Relaxed structures: ScIn2GaO6

In ScIn2GaO6, one Ga atom in 4 was replaced by Al, Si or Pb. All runs used one cell of 40 atoms, in which the atoms and the lattice relaxed.

Al substituting for Ga in ScIn2GaO6 (R3), 1 in 4, relaxed in PBEsol (VASP):
{"group": "R3", "cell": {"a": 10.642, "c": 14.19}, "sites": [["Al", "3a", 0, 0, 0.8491], ["Ga", "9b", 0.1667, 0.8331, 0.1851], ["In", "3a", 0, 0, 0.3595], ["In", "3a", 0, 0, 0.6388], ["In", "9b", 0.0001, 0.5005, 0.3592], ["In", "9b", 0.0022, 0.5003, 0.6382], ["O", "9b", 0.0003, 0.8575, 0.7571], ["O", "9b", 0.0075, 0.6881, 0.5814], ["O", "9b", 0.008, 0.1883, 0.581], ["O", "9b", 0.0127, 0.1593, 0.2471], ["O", "9b", 0.022, 0.3358, 0.0871], ["O", "9b", 0.0222, 0.8355, 0.0877], ["O", "9b", 0.1632, 0.686, 0.0874], ["O", "9b", 0.1683, 0.0206, 0.9126], ["Sc", "3a", 0, 0, 0.1451], ["Sc", "9b", 0.1677, 0.8321, 0.4786]]}

Si substituting for Ga in ScIn2GaO6 (R3), 1 in 4, relaxed in PBEsol (VASP):
{"group": "R3", "cell": {"a": 10.645, "c": 14.238}, "sites": [["Ga", "9b", 0.0013, 0.5014, 0.8519], ["In", "3a", 0, 0, 0.3594], ["In", "3a", 0, 0, 0.633], ["In", "9b", 0.0038, 0.5035, 0.3624], ["In", "9b", 0.0045, 0.5017, 0.6377], ["O", "9b", 0.0089, 0.1929, 0.5821], ["O", "9b", 0.0089, 0.6908, 0.5831], ["O", "9b", 0.0113, 0.159, 0.2469], ["O", "9b", 0.0215, 0.8353, 0.0876], ["O", "9b", 0.0226, 0.3359, 0.0863], ["O", "9b", 0.1377, 0.1349, 0.7598], ["O", "9b", 0.1543, 0.0153, 0.9065], ["O", "9b", 0.1616, 0.6851, 0.0882], ["Sc", "3a", 0, 0, 0.1459], ["Sc", "9b", 0.1661, 0.3339, 0.4798], ["Si", "3a", 0, 0, 0.8449]]}

Pb substituting for Ga in ScIn2GaO6 (R3), 1 in 4, spin-polarized, relaxed in PBEsol (VASP):
{"group": "R3", "cell": {"a": 10.795, "c": 14.356}, "sites": [["Ga", "9b", 0.0011, 0.5004, 0.854], ["In", "3a", 0, 0, 0.3579], ["In", "3a", 0, 0, 0.6379], ["In", "9b", 0.0025, 0.4998, 0.3609], ["In", "9b", 0.1686, 0.828, 0.9757], ["O", "9b", 0.0043, 0.1818, 0.5793], ["O", "9b", 0.0081, 0.6848, 0.5778], ["O", "9b", 0.0156, 0.158, 0.2472], ["O", "9b", 0.0215, 0.8371, 0.0847], ["O", "9b", 0.0237, 0.336, 0.0893], ["O", "9b", 0.1537, 0.4647, 0.5838], ["O", "9b", 0.1594, 0.1473, 0.7469], ["O", "9b", 0.1676, 0.6878, 0.0873], ["Pb", "3a", 0, 0, 0.8628], ["Sc", "3a", 0, 0, 0.1449], ["Sc", "9b", 0.0094, 0.5038, 0.1451]]}
